Relaxed structures: KAgCl3

One point defect at a time was put into KAgCl3: Cl vacancy (2-fold site); Ag vacancy; Ag interstitial. The perfect cell has 30 atoms. Its lattice was held, and the atoms relaxed.

A neutral Cl vacancy (2-fold site) in KAgCl3 (C2/c), 30-atom cell, spin-polarized, relaxed in r2SCAN:
29
Lattice="5.2146 0 -8.3736 -7.8471 -6.4267 0.1076 -7.8471 6.4267 0.1076" pbc="T T T"
Ag -2.653 6.401 -8.254
Ag -2.621 -2.08 -8.234
Cl -0.988 -3.483 -7.233
Cl -8.831 -1.393 -7.19
Cl -1.213 0.656 -7.114
Cl -3.936 -2.242 -6.173
Cl -3.936 6.264 -6.173
Cl 0.959 -1.393 -5.155
Cl -6.659 0.656 -5.231
Cl -6.884 -3.483 -5.112
Ag -5.252 -2.08 -4.111
Ag -5.129 2.018 -4.051
Ag -5.219 6.401 -4.091
K -1.313 -3.086 -3.964
K -9.048 -0.943 -4.027
K -1.142 1.099 -3.985
Cl -3.344 3.418 -3.368
Cl -3.56 -0.702 -3.147
Cl -11.384 1.362 -3.06
Cl -6.543 -6.334 -1.986
Cl -6.543 -2.008 -1.986
Cl -6.543 2.309 -1.986
Cl -1.703 1.362 -0.911
Cl -9.526 -0.702 -0.825
Cl -9.743 3.418 -0.603
K -11.774 -3.086 -0.007
K -11.945 1.099 0.013
K -4.039 -0.943 0.055
Ag -7.958 2.018 0.079

A neutral Cl vacancy (2-fold site) in KAgCl3 (C2/c), 30-atom cell, spin-polarized, relaxed in PBEsol:
29
Lattice="5.0898 0 -8.2959 -7.7111 -6.564 0.0744 -7.7111 6.564 0.0744" pbc="T T T"
Ag -2.601 -2.095 -8.191
Ag -2.643 6.53 -8.218
Cl -0.915 -3.395 -7.212
Cl -8.624 -1.278 -7.193
Cl -1.107 0.822 -7.133
Cl -3.894 -2.305 -6.148
Cl -3.894 6.347 -6.148
Cl -6.681 0.822 -5.162
Cl -6.873 -3.395 -5.083
Cl 0.836 -1.278 -5.102
Ag -5.186 -2.095 -4.104
Ag -5.145 6.53 -4.077
K -8.933 -1.023 -4.036
K -1.127 1.089 -4.002
Ag -5.074 2.074 -4.036
K -9.003 3.342 -3.896
Cl -3.243 3.345 -3.359
Cl -3.462 -0.826 -3.145
Cl -11.127 1.233 -3.071
Cl -6.439 -6.424 -2
Cl -6.439 -1.982 -2
Cl -6.439 2.48 -2
Cl -9.416 -0.826 -0.854
Cl -1.751 1.233 -0.928
Cl -9.635 3.345 -0.64
K -3.875 3.342 -0.103
K -3.944 -1.023 0.037
K -11.751 1.089 0.003
Ag -7.803 2.074 0.037

A neutral Ag vacancy in KAgCl3 (C2/c), 30-atom cell, spin-polarized, relaxed in r2SCAN:
{"group": "P-1", "cell": {"a": 9.865, "b": 10.144, "c": 10.144, "alpha": 78.63, "beta": 65.29, "gamma": 65.29}, "sites": [["Ag", "1d", 0.5, 0, 0], ["Ag", "2i", 0.0135, 0.3004, 0.6743], ["Ag", "2i", 0.4947, 0.3446, 0.6652], ["Cl", "2i", 0.0992, 0.0175, 0.7435], ["Cl", "2i", 0.1181, 0.5919, 0.0938], ["Cl", "2i", 0.1244, 0.2643, 0.4185], ["Cl", "2i", 0.262, 0.3509, 0.6381], ["Cl", "2i", 0.2683, 0.6646, 0.3124], ["Cl", "2i", 0.2762, 0.0025, 0.9749], ["Cl", "2i", 0.3726, 0.5969, 0.7046], ["Cl", "2i", 0.3764, 0.2489, 0.0379], ["Cl", "2i", 0.3841, 0.9069, 0.3704], ["K", "1b", 0, 0, 0.5], ["K", "1e", 0.5, 0.5, 0], ["K", "2i", 0.0088, 0.293, 0.1553], ["K", "2i", 0.4797, 0.853, 0.666]]}

A neutral Ag vacancy in KAgCl3 (C2/c), 30-atom cell, spin-polarized, relaxed in PBEsol:
{"group": "P-1", "cell": {"a": 9.733, "b": 10.127, "c": 10.127, "alpha": 80.81, "beta": 66.14, "gamma": 66.14}, "sites": [["Ag", "1d", 0.5, 0, 0], ["Ag", "2i", 0.0166, 0.2987, 0.676], ["Ag", "2i", 0.4948, 0.3481, 0.6643], ["Cl", "2i", 0.0947, 0.0274, 0.7484], ["Cl", "2i", 0.1162, 0.5833, 0.0978], ["Cl", "2i", 0.1271, 0.2516, 0.4249], ["Cl", "2i", 0.2582, 0.3639, 0.6339], ["Cl", "2i", 0.2654, 0.6688, 0.3103], ["Cl", "2i", 0.2782, 0.0194, 0.9553], ["Cl", "2i", 0.3751, 0.5938, 0.7216], ["Cl", "2i", 0.3796, 0.2425, 0.06], ["Cl", "2i", 0.3853, 0.8978, 0.387], ["K", "1b", 0, 0, 0.5], ["K", "1e", 0.5, 0.5, 0], ["K", "2i", 0.0086, 0.2998, 0.1533], ["K", "2i", 0.4839, 0.8521, 0.6636]]}

A neutral Ag interstitial in KAgCl3 (C2/c), 30-atom cell, spin-polarized, relaxed in r2SCAN:
31
Lattice="5.2146 0 -8.3736 -7.8471 -6.4267 0.1076 -7.8471 6.4267 0.1076" pbc="T T T"
K 1.107 3.096 -8.283
Cl -0.958 -3.613 -7.287
Cl -0.989 0.678 -7.321
Cl -8.869 -1.3 -7.247
Cl -4.025 6.251 -6.27
Cl -4.042 -2.755 -6.232
Ag -4.425 -0.245 -5.999
Cl -3.679 2.235 -5.988
Cl 0.923 -1.52 -5.233
Cl -6.746 0.782 -5.185
Cl -7.194 -3.416 -5.045
Ag -5.284 6.323 -4.152
K -1.233 0.971 -4.113
Ag -5.29 2.395 -4.057
Ag -5.274 -2.412 -4.004
K -9.108 -1.042 -3.99
K -9.177 3.182 -3.992
Cl -3.474 -0.913 -3.298
Cl -11.536 1.428 -3.149
Cl -3.749 3.883 -2.955
Cl 1.171 0.09 -2.198
Cl -6.681 2.23 -2.026
Cl -6.578 -1.931 -1.943
Cl -1.786 1.393 -1.032
Cl -9.662 3.395 -0.83
Cl -9.548 -0.611 -0.563
K -12.066 1.022 -0.15
K -3.995 -1.114 -0.056
Ag -0.1 0.013 -0.076
Ag -7.886 -2.254 0.109
Ag -7.886 2.096 0.105

A neutral Ag interstitial in KAgCl3 (C2/c), 30-atom cell, spin-polarized, relaxed in PBEsol:
31
Lattice="5.0898 0 -8.2959 -7.7111 -6.564 0.0744 -7.7111 6.564 0.0744" pbc="T T T"
Ag -2.644 -2.239 -8.151
K 1.097 3.217 -8.244
Cl -8.629 -1.188 -7.255
Cl -0.9 0.843 -7.331
Cl -0.851 -3.471 -7.223
Cl -3.94 6.305 -6.246
Cl -3.957 -2.815 -6.108
Ag -4.58 -0.352 -6.064
Cl -3.671 2.067 -5.999
Cl 0.861 -1.455 -5.17
Cl -6.699 0.825 -5.165
Cl -7.126 -3.388 -5.016
K -1.352 -3.269 -4.055
K -1.238 1.009 -4.113
Ag -5.204 2.361 -4.072
Ag -5.152 6.403 -4.136
Ag -5.277 -2.309 -4.006
K -9.018 -1.055 -4.044
Cl -3.444 -0.969 -3.246
Cl -11.178 1.225 -3.183
Cl -3.638 3.801 -3.028
Cl 1.18 0.136 -2.198
Cl -6.596 2.359 -2.073
Cl -6.541 -1.873 -1.949
Cl -1.798 1.281 -1.017
Cl -9.574 3.333 -0.845
Cl -9.515 -0.756 -0.483
K -11.87 1.152 -0.217
K -3.895 -1.117 -0.053
Ag -0.063 0 -0.088
Ag -7.761 2.106 0.043
